Relaxed structures: ZrTi3N2

One point defect at a time was put into ZrTi3N2: N vacancy (next to 5 Ti and 1 Zr); Ti vacancy (site 2 of 2); Ti-on-Zr antisite. The perfect cell has 24 atoms. Its lattice was held, and the atoms relaxed.

ZrTi3N2 (Amm2), relaxed in r2SCAN+D3(BJ)-ATM+SOC:
{"group": "Amm2", "cell": {"a": 3.088, "b": 6.977, "c": 7.309}, "sites": [["N", "2a", 0, 0, 0.9884], ["N", "2b", 0.5, 0, 0.5158], ["Ti", "2a", 0, 0, 0.7038], ["Ti", "4e", 0.5, 0.2009, 0.9997], ["Zr", "2a", 0, 0, 0.2926]]}

A neutral N vacancy (next to 5 Ti and 1 Zr) in ZrTi3N2 (Amm2), 24-atom cell, relaxed in r2SCAN:
{"group": "Imm2", "cell": {"a": 7.0, "b": 12.385, "c": 7.329}, "sites": [["N", "2b", 0, 0.5, 0.0106], ["N", "4d", 0, 0.1225, 0.4843], ["N", "4d", 0, 0.2539, 0.0114], ["N", "4d", 0, 0.3741, 0.4839], ["Ti", "2a", 0, 0, 0.2931], ["Ti", "2b", 0, 0.5, 0.2988], ["Ti", "4d", 0, 0.2476, 0.2954], ["Ti", "8e", 0.2007, 0.3752, 0.0005], ["Ti", "8e", 0.2055, 0.1325, 0.0003], ["Zr", "2a", 0, 0, 0.7148], ["Zr", "2b", 0, 0.5, 0.7029], ["Zr", "4d", 0, 0.2487, 0.7079]]}

A neutral N vacancy (next to 5 Ti and 1 Zr) in ZrTi3N2 (Amm2), 24-atom cell, relaxed in PBEsol:
{"group": "Imm2", "cell": {"a": 6.947, "b": 12.298, "c": 7.277}, "sites": [["N", "2b", 0, 0.5, 0.01], ["N", "4d", 0, 0.1228, 0.4847], ["N", "4d", 0, 0.253, 0.0108], ["N", "4d", 0, 0.374, 0.4841], ["Ti", "2a", 0, 0, 0.2934], ["Ti", "2b", 0, 0.5, 0.298], ["Ti", "4d", 0, 0.248, 0.2949], ["Ti", "8e", 0.2009, 0.3752, 0.0013], ["Ti", "8e", 0.2058, 0.1314, 0.0005], ["Zr", "2a", 0, 0, 0.7136], ["Zr", "2b", 0, 0.5, 0.7028], ["Zr", "4d", 0, 0.2489, 0.7075]]}

A neutral N vacancy (next to 5 Ti and 1 Zr) in ZrTi3N2 (Amm2), 24-atom cell, relaxed in r2SCAN+D3(BJ)-ATM+SOC:
{"group": "Imm2", "cell": {"a": 6.977, "b": 12.353, "c": 7.309}, "sites": [["N", "2b", 0, 0.5, 0.0106], ["N", "4d", 0, 0.1225, 0.4843], ["N", "4d", 0, 0.2539, 0.0115], ["N", "4d", 0, 0.3741, 0.4838], ["Ti", "2a", 0, 0, 0.2924], ["Ti", "2b", 0, 0.5, 0.2986], ["Ti", "4d", 0, 0.2476, 0.2952], ["Ti", "8e", 0.2009, 0.3752, 0.0006], ["Ti", "8e", 0.2053, 0.1321, 0.0004], ["Zr", "2a", 0, 0, 0.7149], ["Zr", "2b", 0, 0.5, 0.7031], ["Zr", "4d", 0, 0.2487, 0.7081]]}

A neutral Ti vacancy (site 2 of 2) in ZrTi3N2 (Amm2), 24-atom cell, relaxed in r2SCAN:
{"group": "Imm2", "cell": {"a": 7.0, "b": 12.385, "c": 7.329}, "sites": [["N", "2a", 0, 0, 0.0033], ["N", "2b", 0, 0.5, 0.0045], ["N", "4d", 0, 0.1308, 0.488], ["N", "4d", 0, 0.2464, 0.02], ["N", "4d", 0, 0.3753, 0.482], ["Ti", "2b", 0, 0.5, 0.2922], ["Ti", "4d", 0, 0.2519, 0.3035], ["Ti", "8e", 0.1986, 0.1203, 0.9967], ["Ti", "8e", 0.2026, 0.3721, 0.0022], ["Zr", "2a", 0, 0, 0.6909], ["Zr", "2b", 0, 0.5, 0.7038], ["Zr", "4d", 0, 0.2547, 0.7135]]}

A neutral Ti vacancy (site 2 of 2) in ZrTi3N2 (Amm2), 24-atom cell, relaxed in PBEsol:
{"group": "Imm2", "cell": {"a": 6.947, "b": 12.298, "c": 7.277}, "sites": [["N", "2a", 0, 0, 0.0041], ["N", "2b", 0, 0.5, 0.0055], ["N", "4d", 0, 0.13, 0.4876], ["N", "4d", 0, 0.2471, 0.0183], ["N", "4d", 0, 0.3755, 0.4828], ["Ti", "2b", 0, 0.5, 0.2922], ["Ti", "4d", 0, 0.2517, 0.3023], ["Ti", "8e", 0.1988, 0.1209, 0.9969], ["Ti", "8e", 0.2032, 0.3723, 0.0028], ["Zr", "2a", 0, 0, 0.6916], ["Zr", "2b", 0, 0.5, 0.7045], ["Zr", "4d", 0, 0.2548, 0.7126]]}

A neutral Ti vacancy (site 2 of 2) in ZrTi3N2 (Amm2), 24-atom cell, relaxed in r2SCAN+D3(BJ)-ATM+SOC:
{"group": "Imm2", "cell": {"a": 6.977, "b": 12.353, "c": 7.309}, "sites": [["N", "2a", 0, 0, 0.0047], ["N", "2b", 0, 0.5, 0.0047], ["N", "4d", 0, 0.1303, 0.4872], ["N", "4d", 0, 0.2466, 0.0198], ["N", "4d", 0, 0.3753, 0.4819], ["Ti", "2b", 0, 0.5, 0.2923], ["Ti", "4d", 0, 0.2519, 0.3031], ["Ti", "8e", 0.1987, 0.1204, 0.9972], ["Ti", "8e", 0.2028, 0.3723, 0.0018], ["Zr", "2a", 0, 0, 0.6916], ["Zr", "2b", 0, 0.5, 0.7039], ["Zr", "4d", 0, 0.2545, 0.7134]]}

A neutral Ti-on-Zr antisite in ZrTi3N2 (Amm2), 24-atom cell, relaxed in r2SCAN:
{"group": "Imm2", "cell": {"a": 7.0, "b": 12.385, "c": 7.329}, "sites": [["N", "2a", 0, 0, 0.9982], ["N", "2b", 0, 0.5, 0.0125], ["N", "4d", 0, 0.1211, 0.4912], ["N", "4d", 0, 0.2494, 0.0121], ["N", "4d", 0, 0.3743, 0.485], ["Ti", "2a", 0, 0, 0.2965], ["Ti", "2a", 0, 0, 0.702], ["Ti", "2b", 0, 0.5, 0.2966], ["Ti", "4d", 0, 0.248, 0.2972], ["Ti", "8e", 0.2002, 0.1234, 0.9945], ["Ti", "8e", 0.2013, 0.3756, 0.0057], ["Zr", "2b", 0, 0.5, 0.7075], ["Zr", "4d", 0, 0.2491, 0.7073]]}

A neutral Ti-on-Zr antisite in ZrTi3N2 (Amm2), 24-atom cell, relaxed in PBEsol:
{"group": "Imm2", "cell": {"a": 6.947, "b": 12.298, "c": 7.277}, "sites": [["N", "2a", 0, 0, 0.9973], ["N", "2b", 0, 0.5, 0.0117], ["N", "4d", 0, 0.121, 0.4918], ["N", "4d", 0, 0.2496, 0.0118], ["N", "4d", 0, 0.3743, 0.4854], ["Ti", "2a", 0, 0, 0.2955], ["Ti", "2a", 0, 0, 0.7012], ["Ti", "2b", 0, 0.5, 0.2962], ["Ti", "4d", 0, 0.2477, 0.2972], ["Ti", "8e", 0.2002, 0.1236, 0.995], ["Ti", "8e", 0.2013, 0.3757, 0.0063], ["Zr", "2b", 0, 0.5, 0.7068], ["Zr", "4d", 0, 0.2491, 0.707]]}

A neutral Ti-on-Zr antisite in ZrTi3N2 (Amm2), 24-atom cell, relaxed in r2SCAN+D3(BJ)-ATM+SOC:
{"group": "Imm2", "cell": {"a": 6.977, "b": 12.353, "c": 7.309}, "sites": [["N", "2a", 0, 0, 0.9982], ["N", "2b", 0, 0.5, 0.0125], ["N", "4d", 0, 0.121, 0.4912], ["N", "4d", 0, 0.2494, 0.0123], ["N", "4d", 0, 0.3743, 0.485], ["Ti", "2a", 0, 0, 0.296], ["Ti", "2a", 0, 0, 0.7023], ["Ti", "2b", 0, 0.5, 0.2964], ["Ti", "4d", 0, 0.2479, 0.2971], ["Ti", "8e", 0.2004, 0.1234, 0.9945], ["Ti", "8e", 0.2016, 0.3756, 0.0057], ["Zr", "2b", 0, 0.5, 0.7076], ["Zr", "4d", 0, 0.2491, 0.7075]]}
